Relaxed structures: ZnO

In ZnO, one O atom in 24 was replaced by H, Se or Te. All runs used one cell of 48 atoms, in which the atoms and the lattice relaxed.

H substituting for O in ZnO (P63mc), 1 in 24, relaxed in r2SCAN:
{"group": "R3", "cell": {"a": 11.203, "c": 15.734}, "sites": [["H", "3a", 0, 0, 0.6943], ["O", "3a", 0, 0, 0.0374], ["O", "3a", 0, 0, 0.3716], ["O", "9b", 0.0002, 0.1647, 0.5411], ["O", "9b", 0.0002, 0.6664, 0.2073], ["O", "9b", 0.0007, 0.1672, 0.2058], ["O", "9b", 0.0062, 0.5038, 0.3742], ["O", "9b", 0.1653, 0.4977, 0.5413], ["O", "9b", 0.1667, 0.3351, 0.0405], ["O", "9b", 0.1685, 0.3377, 0.3736], ["Zn", "3a", 0, 0, 0.1651], ["Zn", "3a", 0, 0, 0.4962], ["Zn", "3a", 0, 0, 0.8561], ["Zn", "9b", 0.0016, 0.6678, 0.9996], ["Zn", "9b", 0.0017, 0.5014, 0.1662], ["Zn", "9b", 0.0021, 0.1682, 0.3316], ["Zn", "9b", 0.1636, 0.4951, 0.6694], ["Zn", "9b", 0.1654, 0.0004, 0.6652], ["Zn", "9b", 0.1662, 0.8322, 0.8338], ["Zn", "9b", 0.1669, 0.8325, 0.1663]]}

H substituting for O in ZnO (P63mc), 1 in 24, relaxed in PBEsol:
{"group": "R3", "cell": {"a": 11.18, "c": 15.737}, "sites": [["H", "3a", 0, 0, 0.0288], ["O", "3a", 0, 0, 0.3712], ["O", "3a", 0, 0, 0.7051], ["O", "9b", 0.0001, 0.6671, 0.8741], ["O", "9b", 0.0002, 0.1647, 0.8747], ["O", "9b", 0.0007, 0.1672, 0.5394], ["O", "9b", 0.0061, 0.5037, 0.7075], ["O", "9b", 0.1652, 0.4978, 0.8744], ["O", "9b", 0.1666, 0.335, 0.3739], ["O", "9b", 0.1686, 0.3378, 0.7072], ["Zn", "3a", 0, 0, 0.1876], ["Zn", "3a", 0, 0, 0.4985], ["Zn", "3a", 0, 0, 0.8296], ["Zn", "9b", 0.0017, 0.6679, 0.3328], ["Zn", "9b", 0.0018, 0.5016, 0.4995], ["Zn", "9b", 0.0021, 0.1683, 0.6649], ["Zn", "9b", 0.1639, 0.4955, 0.0023], ["Zn", "9b", 0.1649, 0.0004, 0.9987], ["Zn", "9b", 0.1662, 0.832, 0.1669], ["Zn", "9b", 0.167, 0.8327, 0.4996]]}

H substituting for O in ZnO (P63mc), 1 in 24, relaxed in r2SCAN+D3(BJ):
{"group": "R3", "cell": {"a": 11.165, "c": 15.666}, "sites": [["H", "3a", 0, 0, 0.6969], ["O", "3a", 0, 0, 0.0374], ["O", "3a", 0, 0, 0.3716], ["O", "9b", 0.0001, 0.1644, 0.5416], ["O", "9b", 0.0001, 0.6671, 0.5406], ["O", "9b", 0.0008, 0.1672, 0.2058], ["O", "9b", 0.0061, 0.5038, 0.374], ["O", "9b", 0.1654, 0.498, 0.5407], ["O", "9b", 0.1663, 0.335, 0.0404], ["O", "9b", 0.1686, 0.3378, 0.3738], ["Zn", "3a", 0, 0, 0.165], ["Zn", "3a", 0, 0, 0.4963], ["Zn", "3a", 0, 0, 0.8528], ["Zn", "9b", 0.0019, 0.668, 0.9997], ["Zn", "9b", 0.0021, 0.5016, 0.1665], ["Zn", "9b", 0.0023, 0.1684, 0.3316], ["Zn", "9b", 0.1641, 0.4955, 0.6689], ["Zn", "9b", 0.1648, 0.0004, 0.6659], ["Zn", "9b", 0.1663, 0.832, 0.8337], ["Zn", "9b", 0.1671, 0.8326, 0.1663]]}

H substituting for O in ZnO (P63mc), 1 in 24, relaxed in HSE06:
{"group": "R3", "cell": {"a": 11.265, "c": 15.775}, "sites": [["H", "3a", 0, 0, 0.6938], ["O", "3a", 0, 0, 0.0372], ["O", "3a", 0, 0, 0.3722], ["O", "9b", 0.0001, 0.6662, 0.2071], ["O", "9b", 0.0002, 0.1653, 0.5405], ["O", "9b", 0.0006, 0.1672, 0.2057], ["O", "9b", 0.0055, 0.5033, 0.3741], ["O", "9b", 0.1655, 0.4981, 0.5413], ["O", "9b", 0.1671, 0.3351, 0.0403], ["O", "9b", 0.1682, 0.337, 0.3734], ["Zn", "3a", 0, 0, 0.1655], ["Zn", "3a", 0, 0, 0.4972], ["Zn", "3a", 0, 0, 0.8579], ["Zn", "9b", 0.0011, 0.5012, 0.1662], ["Zn", "9b", 0.0012, 0.6675, 0.9997], ["Zn", "9b", 0.0015, 0.1673, 0.3319], ["Zn", "9b", 0.1634, 0.4956, 0.6698], ["Zn", "9b", 0.1657, 0.4986, 0.3313], ["Zn", "9b", 0.1662, 0.8323, 0.834], ["Zn", "9b", 0.1665, 0.8325, 0.1664]]}

Se substituting for O in ZnO (P63mc), 1 in 24, relaxed in r2SCAN:
{"group": "R3", "cell": {"a": 11.302, "c": 15.798}, "sites": [["O", "3a", 0, 0, 0.3755], ["O", "3a", 0, 0, 0.7096], ["O", "9b", 0.0001, 0.1663, 0.5405], ["O", "9b", 0.0001, 0.172, 0.8671], ["O", "9b", 0.003, 0.6681, 0.8729], ["O", "9b", 0.0088, 0.5032, 0.3707], ["O", "9b", 0.1622, 0.4954, 0.8802], ["O", "9b", 0.1623, 0.8276, 0.3737], ["O", "9b", 0.1702, 0.3415, 0.0424], ["Se", "3a", 0, 0, 0.0406], ["Zn", "3a", 0, 0, 0.1891], ["Zn", "3a", 0, 0, 0.5016], ["Zn", "3a", 0, 0, 0.8367], ["Zn", "9b", 0.0012, 0.6714, 0.9989], ["Zn", "9b", 0.0014, 0.4998, 0.8347], ["Zn", "9b", 0.0017, 0.1959, 0.9904], ["Zn", "9b", 0.0026, 0.5045, 0.1657], ["Zn", "9b", 0.006, 0.169, 0.3385], ["Zn", "9b", 0.1655, 0.0065, 0.6669], ["Zn", "9b", 0.1686, 0.338, 0.8292]]}

Se substituting for O in ZnO (P63mc), 1 in 24, relaxed in PBEsol:
{"group": "R3", "cell": {"a": 11.282, "c": 15.799}, "sites": [["O", "3a", 0, 0, 0.3756], ["O", "3a", 0, 0, 0.7099], ["O", "9b", 0, 0.1664, 0.5406], ["O", "9b", 0.0002, 0.1719, 0.8673], ["O", "9b", 0.0029, 0.668, 0.8729], ["O", "9b", 0.0087, 0.5033, 0.3709], ["O", "9b", 0.1622, 0.4954, 0.8801], ["O", "9b", 0.1623, 0.8276, 0.3738], ["O", "9b", 0.1703, 0.3414, 0.0424], ["Se", "3a", 0, 0, 0.0406], ["Zn", "3a", 0, 0, 0.1887], ["Zn", "3a", 0, 0, 0.5016], ["Zn", "3a", 0, 0, 0.837], ["Zn", "9b", 0.0012, 0.6714, 0.9987], ["Zn", "9b", 0.0014, 0.4999, 0.8345], ["Zn", "9b", 0.0016, 0.1957, 0.9905], ["Zn", "9b", 0.0027, 0.5044, 0.1656], ["Zn", "9b", 0.006, 0.169, 0.3383], ["Zn", "9b", 0.1655, 0.0064, 0.6668], ["Zn", "9b", 0.1687, 0.338, 0.8291]]}

Se substituting for O in ZnO (P63mc), 1 in 24, relaxed in r2SCAN+D3(BJ):
{"group": "R3", "cell": {"a": 11.263, "c": 15.742}, "sites": [["O", "3a", 0, 0, 0.0422], ["O", "3a", 0, 0, 0.3763], ["O", "9b", 0.0001, 0.1664, 0.2071], ["O", "9b", 0.0002, 0.172, 0.5336], ["O", "9b", 0.0031, 0.6682, 0.5395], ["O", "9b", 0.0088, 0.5032, 0.0372], ["O", "9b", 0.1621, 0.8274, 0.0403], ["O", "9b", 0.1622, 0.4953, 0.547], ["O", "9b", 0.1702, 0.3415, 0.7091], ["Se", "3a", 0, 0, 0.7073], ["Zn", "3a", 0, 0, 0.1684], ["Zn", "3a", 0, 0, 0.5035], ["Zn", "3a", 0, 0, 0.8559], ["Zn", "9b", 0.0013, 0.6717, 0.6656], ["Zn", "9b", 0.0015, 0.4998, 0.5014], ["Zn", "9b", 0.0019, 0.1961, 0.6569], ["Zn", "9b", 0.0026, 0.5046, 0.8324], ["Zn", "9b", 0.0062, 0.1691, 0.0054], ["Zn", "9b", 0.1656, 0.0066, 0.3336], ["Zn", "9b", 0.1687, 0.3382, 0.4956]]}

Se substituting for O in ZnO (P63mc), 1 in 24, relaxed in HSE06:
{"group": "R3", "cell": {"a": 11.355, "c": 15.835}, "sites": [["O", "3a", 0, 0, 0.0417], ["O", "3a", 0, 0, 0.3759], ["O", "9b", 0, 0.171, 0.8799], ["O", "9b", 0, 0.1719, 0.534], ["O", "9b", 0.0001, 0.1662, 0.207], ["O", "9b", 0.0027, 0.668, 0.5394], ["O", "9b", 0.0086, 0.5031, 0.0374], ["O", "9b", 0.1627, 0.8282, 0.0401], ["O", "9b", 0.1699, 0.3413, 0.7087], ["Se", "3a", 0, 0, 0.7072], ["Zn", "3a", 0, 0, 0.1683], ["Zn", "3a", 0, 0, 0.5036], ["Zn", "3a", 0, 0, 0.8558], ["Zn", "9b", 0.0012, 0.671, 0.6657], ["Zn", "9b", 0.0013, 0.4998, 0.5014], ["Zn", "9b", 0.0014, 0.1953, 0.6575], ["Zn", "9b", 0.0025, 0.5042, 0.8324], ["Zn", "9b", 0.0056, 0.1688, 0.0051], ["Zn", "9b", 0.1654, 0.006, 0.3338], ["Zn", "9b", 0.1685, 0.3377, 0.4962]]}

Te substituting for O in ZnO (P63mc), 1 in 24, relaxed in r2SCAN:
{"group": "R3", "cell": {"a": 11.338, "c": 15.858}, "sites": [["O", "3a", 0, 0, 0.0422], ["O", "3a", 0, 0, 0.3767], ["O", "9b", 0.0003, 0.1739, 0.5314], ["O", "9b", 0.0003, 0.1663, 0.207], ["O", "9b", 0.0043, 0.6686, 0.5392], ["O", "9b", 0.0117, 0.504, 0.036], ["O", "9b", 0.1601, 0.4932, 0.5497], ["O", "9b", 0.1606, 0.825, 0.0404], ["O", "9b", 0.1713, 0.3443, 0.7098], ["Te", "3a", 0, 0, 0.7087], ["Zn", "3a", 0, 0, 0.1687], ["Zn", "3a", 0, 0, 0.5037], ["Zn", "3a", 0, 0, 0.8658], ["Zn", "9b", 0.0016, 0.6733, 0.6651], ["Zn", "9b", 0.0021, 0.4997, 0.5018], ["Zn", "9b", 0.0027, 0.2066, 0.6532], ["Zn", "9b", 0.0031, 0.5062, 0.8321], ["Zn", "9b", 0.0086, 0.1706, 0.0076], ["Zn", "9b", 0.1652, 0.0086, 0.3334], ["Zn", "9b", 0.1692, 0.3398, 0.4941]]}

Te substituting for O in ZnO (P63mc), 1 in 24, relaxed in PBEsol:
{"group": "R3", "cell": {"a": 11.315, "c": 15.858}, "sites": [["O", "3a", 0, 0, 0.3757], ["O", "3a", 0, 0, 0.7105], ["O", "9b", 0.0002, 0.1663, 0.5405], ["O", "9b", 0.0005, 0.1739, 0.8649], ["O", "9b", 0.0041, 0.6685, 0.8726], ["O", "9b", 0.0115, 0.5041, 0.3696], ["O", "9b", 0.1602, 0.4932, 0.8828], ["O", "9b", 0.1606, 0.825, 0.3738], ["O", "9b", 0.1714, 0.3441, 0.0431], ["Te", "3a", 0, 0, 0.0422], ["Zn", "3a", 0, 0, 0.1989], ["Zn", "3a", 0, 0, 0.502], ["Zn", "3a", 0, 0, 0.8375], ["Zn", "9b", 0.0016, 0.6733, 0.9982], ["Zn", "9b", 0.0022, 0.4998, 0.8349], ["Zn", "9b", 0.0027, 0.2065, 0.9866], ["Zn", "9b", 0.0031, 0.506, 0.1654], ["Zn", "9b", 0.0086, 0.1707, 0.3407], ["Zn", "9b", 0.1651, 0.0085, 0.6667], ["Zn", "9b", 0.1695, 0.3399, 0.8274]]}

Te substituting for O in ZnO (P63mc), 1 in 24, relaxed in r2SCAN+D3(BJ):
{"group": "R3", "cell": {"a": 11.298, "c": 15.801}, "sites": [["O", "3a", 0, 0, 0.3756], ["O", "3a", 0, 0, 0.7102], ["O", "9b", 0.0004, 0.1664, 0.5403], ["O", "9b", 0.0004, 0.1739, 0.8645], ["O", "9b", 0.0045, 0.6687, 0.8725], ["O", "9b", 0.0117, 0.5039, 0.3692], ["O", "9b", 0.1601, 0.493, 0.8832], ["O", "9b", 0.1604, 0.8246, 0.3738], ["O", "9b", 0.1714, 0.3444, 0.0433], ["Te", "3a", 0, 0, 0.0422], ["Zn", "3a", 0, 0, 0.1995], ["Zn", "3a", 0, 0, 0.5021], ["Zn", "3a", 0, 0, 0.8372], ["Zn", "9b", 0.0017, 0.6737, 0.9984], ["Zn", "9b", 0.0023, 0.4997, 0.8352], ["Zn", "9b", 0.003, 0.2069, 0.9863], ["Zn", "9b", 0.0031, 0.5064, 0.1655], ["Zn", "9b", 0.0088, 0.1708, 0.3412], ["Zn", "9b", 0.1652, 0.0089, 0.6667], ["Zn", "9b", 0.1693, 0.3401, 0.8271]]}

Te substituting for O in ZnO (P63mc), 1 in 24, relaxed in HSE06:
{"group": "R3", "cell": {"a": 11.39, "c": 15.898}, "sites": [["O", "3a", 0, 0, 0.3751], ["O", "3a", 0, 0, 0.7097], ["O", "9b", 0.0001, 0.1738, 0.8651], ["O", "9b", 0.0002, 0.1661, 0.5402], ["O", "9b", 0.0039, 0.6685, 0.8724], ["O", "9b", 0.0114, 0.5039, 0.3695], ["O", "9b", 0.1604, 0.4936, 0.8827], ["O", "9b", 0.1611, 0.8259, 0.3735], ["O", "9b", 0.1709, 0.3439, 0.0427], ["Te", "3a", 0, 0, 0.0422], ["Zn", "3a", 0, 0, 0.199], ["Zn", "3a", 0, 0, 0.5019], ["Zn", "3a", 0, 0, 0.8372], ["Zn", "9b", 0.0016, 0.6727, 0.9985], ["Zn", "9b", 0.002, 0.4998, 0.8351], ["Zn", "9b", 0.0023, 0.2055, 0.9871], ["Zn", "9b", 0.003, 0.5057, 0.1654], ["Zn", "9b", 0.0079, 0.1702, 0.3407], ["Zn", "9b", 0.165, 0.008, 0.667], ["Zn", "9b", 0.1691, 0.3394, 0.8279]]}
